Relaxed structures from a DFT study of Ru on Zn's site in ZnTe (F-43m)

They can include metastable forms and reference structures, such as a clean host or a free molecule. Learned potentials proposed many of the starting structures, and made any amorphous part.

A periodic cell (RuTe27Zn26), relaxed in r2SCAN+rVV10:
54
Lattice="9.1221 0 -9.1221 0 9.1221 -9.1221 9.1221 9.1221 0" pbc="T T T"
Te 16.842 16.869 -16.847
Te 13.705 13.717 -16.728
Te 10.78 10.518 -16.579
Zn 9.125 6.156 -15.244
Zn 9.17 12.13 -15.181
Te 7.611 10.635 -13.669
Te 13.683 10.704 -13.683
Te 10.642 13.717 -13.659
Te 16.729 13.716 -13.702
Te 13.684 16.749 -13.682
Te 10.659 7.564 -13.642
Zn 6.078 6.097 -12.163
Zn 9.132 9.118 -12.152
Zn 6.088 12.168 -12.152
Zn 12.148 12.193 -12.142
Te 16.588 10.488 -10.783
Te 13.641 7.562 -10.659
Te 10.613 4.467 -10.616
Te 7.61 7.588 -10.634
Te 4.574 10.633 -10.629
Te 10.638 10.644 -10.639
Te 7.603 13.692 -10.644
Te 13.666 13.713 -10.632
Te 10.52 16.869 -10.521
Zn 15.199 12.116 -9.168
Ru 9.125 0.308 -9.117
Zn 9.122 6.053 -9.123
Zn 2.996 6.154 -9.114
Zn 15.248 6.153 -9.124
Zn 6.093 9.117 -9.11
Zn 12.15 9.114 -9.132
Zn 3.056 12.126 -9.07
Zn 9.122 12.182 -9.121
Te 7.63 4.468 -7.629
Te 4.598 7.566 -7.584
Te 10.632 7.583 -7.612
Te 7.605 10.643 -7.605
Te 13.668 10.631 -7.615
Te 10.641 13.689 -7.6
Zn 6.11 0.027 -6.108
Zn 6.109 6.001 -6.112
Zn 12.169 6.098 -6.076
Zn 9.113 9.115 -6.092
Zn 6.1 12.193 -6.097
Zn 12.158 12.166 -6.087
Zn 3.161 9.045 -5.958
Te 4.561 4.53 -4.561
Te 7.585 7.561 -4.604
Te 10.631 10.633 -4.576
Zn 5.955 9.035 -3.168
Zn 9.074 12.12 -3.051
Zn 3.013 0.027 -3.01
Zn 3.011 6 -3.01
Zn 9.125 6.155 -2.999

A periodic cell (RuTe27Zn26, atomic moments summing to 1.6 μB), relaxed in r2SCAN+rVV10:
54
Lattice="9.1221 0 -9.1221 0 9.1221 -9.1221 9.1221 9.1221 0" pbc="T T T"
Te 16.782 16.669 -16.766
Te 10.644 10.651 -16.712
Te 13.686 13.69 -16.714
Zn 6.126 9.126 -15.24
Zn 12.162 9.145 -15.199
Zn 15.201 12.168 -15.2
Te 10.647 7.602 -13.68
Te 7.614 10.636 -13.693
Te 13.683 10.648 -13.683
Te 10.655 13.69 -13.681
Te 16.709 13.692 -13.684
Te 13.682 16.753 -13.683
Zn 9.118 3.075 -12.166
Zn 6.076 6.105 -12.163
Zn 12.169 6.091 -12.163
Zn 9.127 9.127 -12.161
Zn 15.204 9.143 -12.166
Zn 12.167 12.167 -12.164
Te 16.718 10.656 -10.659
Te 7.59 13.645 -10.654
Te 13.679 13.691 -10.651
Te 10.641 4.568 -10.642
Te 7.601 7.604 -10.641
Te 13.686 7.601 -10.647
Te 4.545 10.635 -10.628
Te 10.646 10.639 -10.645
Te 10.585 16.671 -10.595
Zn 6.085 3.069 -9.129
Zn 12.158 3.069 -9.111
Zn 3.044 6.069 -9.095
Zn 9.124 6.093 -9.12
Zn 6.079 9.126 -9.116
Zn 12.168 9.126 -9.125
Zn 9.124 12.16 -9.12
Te 7.601 4.568 -7.603
Te 4.559 7.602 -7.596
Te 10.644 7.605 -7.601
Te 7.598 10.64 -7.599
Te 13.699 10.633 -7.614
Te 10.656 13.643 -7.587
Zn 3.061 3.018 -6.063
Zn 9.129 3.072 -6.079
Zn 0.03 6.06 -6.065
Zn 6.077 6.091 -6.077
Zn 12.169 6.103 -6.077
Zn 9.12 9.127 -6.079
Te 4.562 4.554 -4.56
Te 7.597 7.601 -4.563
Te 10.63 10.635 -4.549
Zn 6.066 3.02 -3.052
Zn 9.097 6.062 -3.052
Zn 2.998 0.006 -2.998
Zn 6.079 6.067 -0.021
Ru 9.115 9.12 -0.004

A periodic cell (RuTe27Zn26, charge +2), relaxed in r2SCAN+rVV10:
54
Lattice="9.1221 0 -9.1221 0 9.1221 -9.1221 9.1221 9.1221 0" pbc="T T T"
Te 10.554 10.573 -16.817
Te 13.67 13.652 -16.718
Te 16.721 16.736 -16.725
Te 10.639 7.603 -13.679
Te 7.604 10.626 -13.664
Te 13.681 10.649 -13.685
Te 10.649 13.653 -13.694
Te 16.715 13.656 -13.677
Te 13.68 16.68 -13.686
Zn 12.153 12.147 -12.155
Zn 6.102 6.076 -12.142
Zn 9.127 9.12 -12.14
Te 10.643 4.58 -10.645
Te 7.601 7.595 -10.644
Te 13.678 7.604 -10.64
Te 4.585 10.626 -10.642
Te 10.64 10.638 -10.642
Te 16.8 10.588 -10.56
Te 7.609 13.672 -10.637
Te 13.691 13.655 -10.65
Te 10.647 16.736 -10.639
Zn 3.083 6.051 -9.066
Zn 9.123 6.107 -9.121
Zn 6.106 9.12 -9.117
Zn 12.14 9.12 -9.126
Zn 9.122 12.148 -9.123
Ru 9.113 18.139 -9.131
Zn 6.062 3.067 -9.042
Te 7.601 4.581 -7.6
Te 4.568 7.604 -7.604
Te 10.642 7.595 -7.601
Te 7.603 10.639 -7.603
Te 13.66 10.626 -7.604
Te 10.633 13.67 -7.61
Zn 3.043 3.061 -6.076
Zn 9.05 3.061 -6.065
Zn 6.066 6.094 -6.062
Zn 12.142 6.072 -6.102
Zn 3.052 9.092 -6.07
Zn 9.118 9.119 -6.102
Zn 6.09 12.147 -6.09
Zn 6.032 0.064 -6.031
Zn 0.051 6.052 -6.041
Te 4.56 4.556 -4.562
Te 7.605 7.603 -4.565
Te 10.639 10.626 -4.581
Zn 3.092 0.065 -3.088
Zn 0.074 3.066 -3.059
Zn 3.059 6.094 -3.057
Zn 9.077 6.051 -3.079
Zn 6.069 9.092 -3.054
Zn 6.08 3.062 -3.045
Zn 3.058 3.06 -0.078
Zn 6.041 6.049 -0.05

A periodic cell (RuTe27Zn26, charge -2, atomic moments summing to 1.6 μB), relaxed in r2SCAN+rVV10:
54
Lattice="9.1221 0 -9.1221 0 9.1221 -9.1221 9.1221 9.1221 0" pbc="T T T"
Zn 12.16 12.131 -18.179
Zn 15.262 15.265 -18.168
Te 16.812 16.825 -16.817
Te 13.695 13.694 -16.726
Te 10.732 10.627 -16.628
Zn 18.168 15.265 -15.264
Zn 9.182 12.13 -15.2
Zn 15.187 12.181 -15.186
Zn 12.174 15.193 -15.192
Zn 15.249 18.176 -15.248
Te 10.637 7.568 -13.684
Te 7.596 10.63 -13.689
Te 13.681 10.638 -13.684
Te 10.642 13.693 -13.672
Te 16.724 13.692 -13.693
Te 13.683 16.722 -13.682
Zn 9.132 9.125 -12.177
Zn 18.175 12.12 -12.155
Zn 12.179 12.182 -12.178
Zn 15.196 15.196 -12.169
Zn 12.136 6.06 -12.135
Zn 6.095 12.157 -12.147
Zn 9.198 15.262 -12.106
Zn 12.116 18.175 -12.117
Te 16.653 10.591 -10.714
Te 10.628 4.499 -10.633
Te 7.605 7.593 -10.638
Te 13.683 7.569 -10.642
Te 4.551 10.63 -10.646
Te 10.645 10.645 -10.645
Te 7.599 13.701 -10.645
Te 13.672 13.694 -10.64
Te 10.546 16.824 -10.556
Zn 15.213 12.121 -9.193
Zn 12.1 15.267 -9.197
Ru 9.14 0.249 -9.105
Zn 9.124 6.05 -9.119
Zn 6.065 9.126 -9.112
Zn 12.181 9.122 -9.129
Zn 9.122 12.196 -9.122
Te 7.61 4.499 -7.614
Te 4.559 7.569 -7.606
Te 10.64 7.591 -7.604
Te 7.599 10.645 -7.599
Te 13.69 10.632 -7.599
Te 10.643 13.699 -7.6
Zn 6.108 6.061 -6.108
Zn 9.114 9.122 -6.063
Zn 12.153 12.161 -6.092
Zn 3.072 9.11 -6.048
Te 4.561 4.552 -4.56
Te 7.602 7.568 -4.561
Te 10.646 10.632 -4.555
Zn 6.051 9.117 -3.071

A periodic cell (RuTe27Zn26, charge -4), relaxed in r2SCAN+rVV10:
54
Lattice="9.1221 0 -9.1221 0 9.1221 -9.1221 9.1221 9.1221 0" pbc="T T T"
Zn 12.093 12.083 -18.177
Zn 15.287 15.304 -18.067
Te 16.874 16.93 -16.872
Te 13.674 13.666 -16.755
Te 10.611 10.582 -16.744
Zn 18.083 15.307 -15.295
Zn 15.276 18.167 -15.272
Zn 12.134 9.218 -15.221
Zn 9.234 12.099 -15.203
Zn 15.167 12.197 -15.182
Zn 12.176 15.155 -15.224
Te 10.624 7.591 -13.711
Te 13.692 10.649 -13.672
Te 7.574 10.658 -13.677
Te 10.657 13.694 -13.686
Te 16.727 13.691 -13.698
Te 13.744 16.641 -13.743
Zn 9.13 9.137 -12.194
Zn 18.145 12.091 -12.161
Zn 12.197 12.2 -12.187
Zn 15.219 15.165 -12.167
Zn 12.195 18.131 -12.22
Zn 12.126 6.122 -12.121
Zn 15.246 9.227 -12.112
Zn 6.1 12.196 -12.101
Zn 9.246 15.282 -12.115
Te 10.625 4.499 -10.659
Te 4.527 10.624 -10.668
Te 7.607 7.594 -10.636
Te 13.716 7.595 -10.625
Te 16.809 10.564 -10.608
Te 10.642 10.664 -10.643
Te 13.705 13.686 -10.642
Te 7.605 13.775 -10.63
Te 10.628 16.85 -10.639
Zn 12.112 15.278 -9.257
Zn 15.248 12.087 -9.246
Zn 9.113 6.016 -9.117
Zn 6.044 9.131 -9.119
Zn 12.198 9.139 -9.13
Zn 9.122 12.245 -9.123
Te 7.598 4.489 -7.593
Te 4.531 7.592 -7.609
Te 10.638 7.586 -7.615
Te 7.598 10.656 -7.607
Te 13.694 10.662 -7.589
Te 10.635 13.772 -7.612
Zn 6.109 6.104 -6.107
Zn 9.118 9.128 -6.062
Zn 12.127 12.206 -6.107
Te 10.667 10.631 -4.561
Te 4.557 4.581 -4.549
Te 7.607 7.6 -4.539
Ru 0.11 0.098 -0.067

A periodic cell (RuTe27Zn26, charge -3, atomic moments summing to 0.9 μB), relaxed in r2SCAN+rVV10:
54
Lattice="9.1221 0 -9.1221 0 9.1221 -9.1221 9.1221 9.1221 0" pbc="T T T"
Zn 12.131 12.121 -18.146
Zn 15.27 15.245 -18.133
Te 16.836 16.815 -16.832
Te 10.658 10.6 -16.69
Te 13.684 13.684 -16.717
Zn 18.139 15.249 -15.261
Zn 15.267 18.155 -15.263
Zn 12.153 9.166 -15.198
Zn 9.2 12.125 -15.223
Zn 15.179 12.184 -15.177
Zn 12.183 15.182 -15.181
Te 10.631 7.565 -13.696
Te 7.597 10.63 -13.697
Te 13.685 10.641 -13.68
Te 10.645 13.684 -13.679
Te 16.712 13.69 -13.682
Te 13.678 16.735 -13.676
Zn 9.132 9.118 -12.184
Zn 15.206 9.153 -12.154
Zn 12.188 12.184 -12.186
Zn 15.185 15.189 -12.173
Zn 12.13 6.078 -12.123
Zn 18.147 12.119 -12.139
Zn 6.094 12.15 -12.14
Zn 9.234 15.244 -12.088
Zn 12.091 18.16 -12.09
Te 16.697 10.593 -10.666
Te 10.628 4.494 -10.633
Te 7.6 7.59 -10.637
Te 13.701 7.565 -10.626
Te 4.535 10.631 -10.635
Te 10.647 10.642 -10.644
Te 7.599 13.698 -10.64
Te 13.671 13.696 -10.641
Te 10.513 16.832 -10.517
Zn 15.221 12.121 -9.214
Zn 12.087 15.26 -9.215
Ru 9.11 0.201 -9.107
Zn 9.119 6.035 -9.118
Zn 6.051 9.12 -9.104
Zn 12.188 9.114 -9.125
Zn 9.123 12.2 -9.114
Te 7.597 4.5 -7.608
Te 4.536 7.572 -7.602
Te 10.639 7.581 -7.597
Te 7.597 10.64 -7.592
Te 13.7 10.629 -7.6
Te 10.644 13.701 -7.589
Zn 6.109 6.084 -6.104
Zn 12.152 12.152 -6.09
Zn 9.112 9.113 -6.046
Te 4.559 4.554 -4.556
Te 7.612 7.563 -4.532
Te 10.639 10.633 -4.539

A periodic cell (RuTe27Zn26, charge -1, atomic moments summing to 2.4 μB), relaxed in r2SCAN+rVV10:
54
Lattice="9.1221 0 -9.1221 0 9.1221 -9.1221 9.1221 9.1221 0" pbc="T T T"
Zn 12.145 12.152 -18.209
Zn 15.212 15.221 -18.213
Te 10.637 10.632 -16.728
Te 13.678 13.678 -16.728
Te 16.721 16.713 -16.721
Zn 12.149 9.161 -15.216
Zn 9.156 12.152 -15.22
Zn 15.195 12.177 -15.193
Zn 12.168 15.204 -15.197
Zn 18.216 15.222 -15.209
Zn 15.219 18.223 -15.215
Te 10.643 7.598 -13.692
Te 7.6 10.641 -13.693
Te 13.682 10.637 -13.683
Te 10.639 13.678 -13.688
Te 16.728 13.678 -13.678
Te 13.683 16.728 -13.683
Zn 12.158 6.093 -12.155
Zn 9.124 9.129 -12.172
Zn 6.09 12.166 -12.154
Zn 12.172 12.177 -12.17
Zn 9.152 15.221 -12.154
Zn 15.2 15.204 -12.166
Zn 15.217 9.16 -12.148
Zn 18.213 12.153 -12.143
Zn 12.15 18.223 -12.147
Te 10.643 4.548 -10.643
Te 7.601 7.598 -10.642
Te 13.692 7.599 -10.642
Te 4.55 10.641 -10.644
Te 10.643 10.642 -10.644
Te 16.727 10.632 -10.639
Te 7.601 13.694 -10.642
Te 13.687 13.678 -10.637
Te 10.644 16.713 -10.646
Zn 15.223 12.153 -9.152
Zn 9.123 6.074 -9.12
Zn 6.071 9.129 -9.12
Zn 12.175 9.129 -9.12
Zn 9.123 12.182 -9.12
Zn 12.156 15.222 -9.149
Ru 9.121 18.223 -9.122
Te 7.6 4.548 -7.6
Te 4.552 7.598 -7.601
Te 10.642 7.598 -7.601
Te 7.599 10.642 -7.599
Te 13.694 10.641 -7.6
Te 10.642 13.694 -7.601
Zn 6.088 6.093 -6.085
Zn 9.123 9.129 -6.068
Zn 12.157 12.166 -6.086
Te 4.561 4.558 -4.561
Te 7.601 7.599 -4.551
Te 10.644 10.641 -4.549

A periodic cell (RuTe64Zn63, atomic moments summing to 1.6 μB), relaxed in r2SCAN+rVV10:
128
Lattice="-12.1628 0 12.1628 0 12.1628 12.1628 -12.1628 12.1628 0" pbc="T T T"
Zn -6.082 6.085 0.002
Zn -9.126 9.108 0.018
Zn -6.066 3.029 3.037
Zn -3.042 6.083 3.04
Zn -12.142 9.102 3.046
Zn -6.086 9.126 3.04
Zn -15.145 12.157 2.988
Zn -9.107 6.061 3.052
Te -13.67 13.679 4.548
Te -4.56 4.556 4.56
Te -7.599 7.598 4.563
Te -10.638 10.64 4.559
Zn -9.124 3.032 6.091
Zn -3.039 3.032 6.071
Zn -12.16 6.086 6.08
Zn -6.081 6.078 6.081
Zn -0.003 6.085 6.081
Zn -15.202 9.128 6.081
Zn -9.121 9.124 6.08
Zn -3.042 9.124 6.082
Zn -12.158 12.162 6.077
Te -7.603 4.556 7.603
Te -10.642 7.602 7.603
Te -4.563 7.598 7.6
Te -13.682 10.643 7.601
Te -7.6 10.641 7.601
Te -16.726 13.678 7.602
Te -10.64 13.681 7.601
Te -13.683 16.714 7.595
Zn -6.097 3.029 9.126
Zn -12.175 3.062 9.122
Zn -15.206 6.091 9.12
Zn -9.121 6.083 9.122
Zn -3.055 6.062 9.11
Zn -18.246 9.129 9.124
Zn -12.164 9.125 9.122
Zn -6.078 9.126 9.122
Zn -0.022 9.102 9.116
Zn -15.203 12.162 9.123
Zn -9.12 12.164 9.121
Zn -12.161 15.202 9.12
Zn -9.122 18.244 9.122
Te -10.644 4.566 10.644
Te -13.684 7.605 10.642
Te -7.602 7.602 10.643
Te -16.726 10.644 10.644
Te -10.642 10.642 10.643
Te -4.553 10.642 10.638
Te -13.683 13.682 10.643
Te -7.599 13.68 10.642
Te -16.732 16.712 10.643
Te -10.639 16.719 10.641
Te -13.693 19.733 10.632
Te -19.785 13.677 10.657
Zn -15.194 3.056 12.147
Zn -3.038 9.107 12.144
Ru -12.163 0.017 12.164
Zn -9.132 3.057 12.178
Zn -12.163 6.091 12.163
Zn -6.081 6.085 12.16
Zn -15.205 9.125 12.162
Zn -9.121 9.125 12.164
Zn -18.252 12.162 12.168
Zn -12.163 12.164 12.163
Zn -6.073 12.161 12.157
Zn -15.206 15.202 12.165
Zn -9.12 15.202 12.161
Zn -12.162 18.236 12.163
Te -13.605 22.766 13.615
Te -13.682 4.565 13.681
Te -16.724 7.602 13.683
Te -10.641 7.605 13.684
Te -19.773 10.642 13.688
Te -13.683 10.642 13.683
Te -7.599 10.644 13.682
Te -22.809 13.682 13.69
Te -16.726 13.68 13.685
Te -10.642 13.682 13.683
Te -4.54 13.676 13.669
Te -19.761 16.73 13.69
Te -13.685 16.719 13.685
Te -7.592 16.711 13.683
Te -10.631 19.733 13.694
Te -16.723 19.766 13.685
Zn -12.151 3.061 15.202
Zn -9.12 6.092 15.206
Zn -12.162 9.125 15.204
Zn -6.08 9.129 15.202
Zn -21.288 12.181 15.205
Zn -15.205 12.164 15.204
Zn -9.122 12.163 15.203
Zn -18.243 15.206 15.206
Zn -12.165 15.202 15.205
Zn -15.204 18.243 15.204
Te -13.683 7.602 16.723
Te -16.726 10.641 16.724
Te -10.643 10.644 16.725
Te -19.761 13.687 16.728
Te -13.684 13.681 16.725
Te -7.599 13.678 16.725
Te -22.798 16.732 16.73
Te -16.725 16.727 16.725
Te -10.642 16.714 16.731
Te -19.761 19.772 16.727
Te -13.685 19.764 16.725
Te -16.699 22.814 16.7
Zn -9.124 9.129 18.245
Zn -18.245 12.169 18.243
Zn -12.167 12.163 18.249
Zn -21.282 15.206 18.246
Zn -15.206 15.206 18.242
Zn -18.244 18.252 18.244
Zn -18.244 24.321 18.244
Te -13.687 10.64 19.766
Te -16.728 13.687 19.76
Te -10.655 13.68 19.779
Te -19.763 16.727 19.764
Te -13.69 16.733 19.759
Te -22.802 19.764 19.764
Te -16.727 19.772 19.763
Te -19.789 22.814 19.79
Zn -15.201 12.181 21.281
Zn -9.181 12.158 21.338
Zn -18.245 15.206 21.282
Te -13.679 13.682 22.796
Te -16.727 16.73 22.8
Te -19.766 19.766 22.804
Te -22.885 22.767 22.872

A periodic cell (RuTe64Zn63, charge +2), relaxed in r2SCAN+rVV10:
128
Lattice="-12.1628 0 12.1628 0 12.1628 12.1628 -12.1628 12.1628 0" pbc="T T T"
Zn -6.074 6.078 0.019
Zn -9.09 9.102 0.048
Zn -3.059 3.066 0.059
Zn -3.08 0.059 3.078
Zn -6.095 3.062 3.054
Zn -0.062 3.068 3.059
Zn -9.113 6.08 3.051
Zn -3.061 6.101 3.061
Zn -12.118 9.101 3.073
Zn -6.074 9.116 3.057
Zn -9.112 12.13 3.05
Te -4.564 4.562 4.564
Te -7.601 7.6 4.562
Te -10.644 10.648 4.57
Te -13.681 13.679 4.575
Zn -6.082 0.025 6.082
Zn -9.11 3.062 6.069
Zn -3.054 3.061 6.093
Zn -12.146 6.078 6.089
Zn -6.081 6.09 6.082
Zn -0.019 6.077 6.073
Zn -15.197 9.126 6.095
Zn -9.107 9.116 6.088
Zn -3.056 9.116 6.074
Zn -12.16 12.165 6.109
Zn -6.081 12.16 6.082
Zn -9.126 15.201 6.09
Te -7.599 4.562 7.6
Te -10.642 7.606 7.603
Te -4.561 7.6 7.602
Te -13.685 10.641 7.605
Te -7.604 10.644 7.603
Te -16.722 13.683 7.604
Te -10.639 13.687 7.605
Te -13.683 16.722 7.605
Zn -9.085 0.059 9.085
Zn -12.106 3.066 9.106
Zn -6.069 3.062 9.108
Zn -15.199 6.091 9.127
Zn -9.103 6.101 9.102
Zn -3.051 6.079 9.112
Zn -18.23 9.126 9.13
Zn -12.16 9.129 9.127
Zn -6.09 9.116 9.106
Zn -0.047 9.099 9.087
Zn -3.051 12.129 9.113
Zn -15.199 12.168 9.126
Zn -9.126 12.163 9.126
Zn -12.165 15.203 9.126
Zn -6.09 15.202 9.126
Zn -9.126 18.235 9.127
Te -10.644 4.582 10.643
Te -13.686 7.605 10.639
Te -7.603 7.605 10.643
Te -16.72 10.641 10.641
Te -10.642 10.643 10.643
Te -4.574 10.648 10.643
Te -19.748 13.679 10.645
Te -13.684 13.684 10.642
Te -7.604 13.687 10.64
Te -16.72 16.722 10.643
Te -10.639 16.722 10.641
Te -13.679 19.757 10.647
Zn -9.103 3.068 12.1
Zn -6.091 6.077 12.143
Zn -3.078 9.098 12.113
Zn -12.163 6.116 12.163
Zn -15.199 9.129 12.166
Zn -9.127 9.129 12.16
Zn -18.215 12.164 12.166
Zn -12.163 12.168 12.163
Zn -6.11 12.165 12.161
Zn -15.199 15.203 12.161
Zn -9.126 15.203 12.166
Zn -12.163 18.222 12.163
Ru -12.159 24.269 12.168
Te -22.878 13.632 13.608
Te -13.683 4.582 13.682
Te -16.722 7.606 13.684
Te -10.639 7.605 13.687
Te -19.754 10.648 13.683
Te -13.683 10.643 13.684
Te -7.605 10.641 13.686
Te -16.72 13.687 13.687
Te -10.641 13.684 13.685
Te -4.576 13.681 13.682
Te -19.78 16.706 13.687
Te -13.685 16.722 13.687
Te -7.605 16.724 13.684
Te -16.723 19.763 13.686
Te -10.646 19.759 13.68
Te -13.662 22.845 13.653
Zn -9.127 6.091 15.198
Zn -12.166 9.13 15.2
Zn -6.096 9.126 15.197
Zn -15.2 12.163 15.201
Zn -9.126 12.169 15.2
Zn -18.236 15.201 15.2
Zn -12.16 15.203 15.2
Zn -15.199 18.235 15.2
Te -13.683 7.605 16.723
Te -16.723 10.644 16.723
Te -10.64 10.641 16.722
Te -19.779 13.69 16.71
Te -13.685 13.687 16.722
Te -7.603 13.684 16.723
Te -22.801 16.707 16.709
Te -16.726 16.724 16.726
Te -10.642 16.724 16.722
Te -19.765 19.762 16.723
Te -13.686 19.766 16.722
Te -16.72 22.795 16.721
Zn -9.129 9.126 18.23
Zn -12.165 12.165 18.217
Zn -15.2 15.202 18.236
Zn -18.244 18.248 18.245
Te -13.683 10.648 19.755
Te -16.709 13.69 19.78
Te -10.644 13.682 19.752
Te -19.763 16.724 19.763
Te -13.688 16.708 19.781
Te -22.802 19.764 19.766
Te -16.723 19.763 19.766
Te -19.768 22.795 19.769
Te -16.708 16.707 22.802
Te -19.767 19.766 22.803
Te -22.834 22.846 22.831
Te -13.605 13.62 22.887

A periodic cell (RuTe64Zn63, charge -2, atomic moments summing to 1.6 μB), relaxed in r2SCAN+rVV10:
128
Lattice="-12.1628 0 12.1628 0 12.1628 12.1628 -12.1628 12.1628 0" pbc="T T T"
Te -10.648 10.626 4.548
Te -13.688 13.672 4.546
Te -4.558 4.556 4.557
Te -7.606 7.598 4.557
Zn -6.083 6.081 6.08
Zn -9.142 9.126 6.075
Zn -12.159 12.161 6.052
Zn -15.187 15.189 6.067
Te -7.606 4.556 7.605
Te -10.645 7.586 7.607
Te -4.56 7.597 7.603
Te -13.681 10.64 7.601
Te -7.603 10.634 7.601
Te -16.724 13.682 7.602
Te -10.645 13.68 7.598
Te -13.682 16.726 7.601
Zn -9.154 6.045 9.148
Zn -12.169 9.114 9.12
Zn -6.077 9.126 9.139
Zn -15.207 12.157 9.119
Zn -9.118 12.169 9.116
Zn -18.26 15.189 9.14
Zn -12.156 15.21 9.118
Zn -15.182 18.264 9.143
Te -13.679 7.588 10.646
Te -7.611 7.587 10.64
Te -16.725 10.64 10.645
Te -10.643 10.64 10.642
Te -4.549 10.626 10.646
Te -19.781 13.672 10.64
Te -13.683 13.682 10.643
Te -7.599 13.68 10.644
Te -16.724 16.726 10.643
Te -10.644 16.729 10.644
Te -13.68 19.792 10.645
Te -10.653 4.506 10.653
Ru -12.164 0.248 12.161
Zn -12.164 6.036 12.162
Zn -15.206 9.114 12.157
Zn -9.121 9.114 12.167
Zn -18.275 12.161 12.166
Zn -12.164 12.163 12.162
Zn -6.053 12.159 12.156
Zn -21.3 15.16 12.225
Zn -15.207 15.21 12.169
Zn -9.12 15.21 12.155
Zn -18.234 18.257 12.178
Zn -12.164 18.282 12.161
Zn -15.141 21.347 12.238
Te -13.581 22.914 13.585
Te -13.673 4.507 13.673
Te -16.719 7.587 13.681
Te -10.648 7.588 13.678
Te -19.778 10.626 13.678
Te -13.683 10.64 13.683
Te -7.602 10.639 13.68
Te -16.727 13.68 13.681
Te -10.643 13.682 13.682
Te -4.546 13.671 13.685
Te -19.753 16.737 13.682
Te -13.682 16.729 13.681
Te -7.601 16.726 13.681
Te -16.719 19.773 13.686
Te -10.648 19.793 13.678
Te -22.73 13.645 13.76
Zn -12.241 21.344 15.143
Zn -15.151 24.252 15.149
Zn -15.178 6.046 15.172
Zn -18.252 9.126 15.184
Zn -12.159 9.114 15.204
Zn -21.244 12.169 15.245
Zn -15.209 12.169 15.207
Zn -9.121 12.157 15.205
Zn -24.266 15.159 15.191
Zn -18.25 15.212 15.209
Zn -12.171 15.21 15.206
Zn -6.068 15.189 15.183
Zn -21.28 18.238 15.209
Zn -15.21 18.257 15.208
Zn -9.147 18.264 15.179
Zn -18.238 21.282 15.208
Te -13.686 7.586 16.715
Te -16.724 10.633 16.722
Te -10.645 10.639 16.724
Te -13.681 13.68 16.726
Te -7.603 13.682 16.723
Te -22.806 16.736 16.735
Te -16.722 16.729 16.722
Te -10.645 16.726 16.724
Te -19.765 19.765 16.724
Te -13.689 19.77 16.72
Te -16.724 22.805 16.723
Te -19.732 13.695 16.756
Zn -15.187 9.126 18.248
Zn -18.245 12.166 18.244
Zn -21.28 15.212 18.238
Zn -15.211 15.21 18.248
Zn -18.245 18.248 18.244
Zn -12.185 18.252 18.234
Zn -15.21 21.281 18.236
Zn -18.245 24.315 18.243
Zn -12.169 12.159 18.272
Zn -9.142 15.189 18.258
Zn -24.309 18.257 18.254
Zn -21.28 21.282 18.25
Te -16.755 13.693 19.734
Te -13.68 10.625 19.776
Te -10.64 13.67 19.779
Te -19.766 16.729 19.766
Te -13.686 16.731 19.755
Te -22.802 19.773 19.769
Te -16.724 19.765 19.765
Te -19.765 22.805 19.765
Zn -15.243 12.173 21.244
Zn -18.241 15.21 21.277
Zn -12.223 15.159 21.296
Zn -15.21 18.236 21.278
Zn -21.28 18.257 21.278
Zn -24.25 21.347 21.346
Zn -18.252 21.281 21.279
Zn -21.339 24.252 21.337
Te -13.758 13.653 22.729
Te -16.734 16.732 22.803
Te -19.768 19.77 22.8
Te -22.903 22.914 22.907
Zn -21.346 21.344 24.248
Zn -15.191 15.159 24.264
Zn -18.255 18.252 24.304
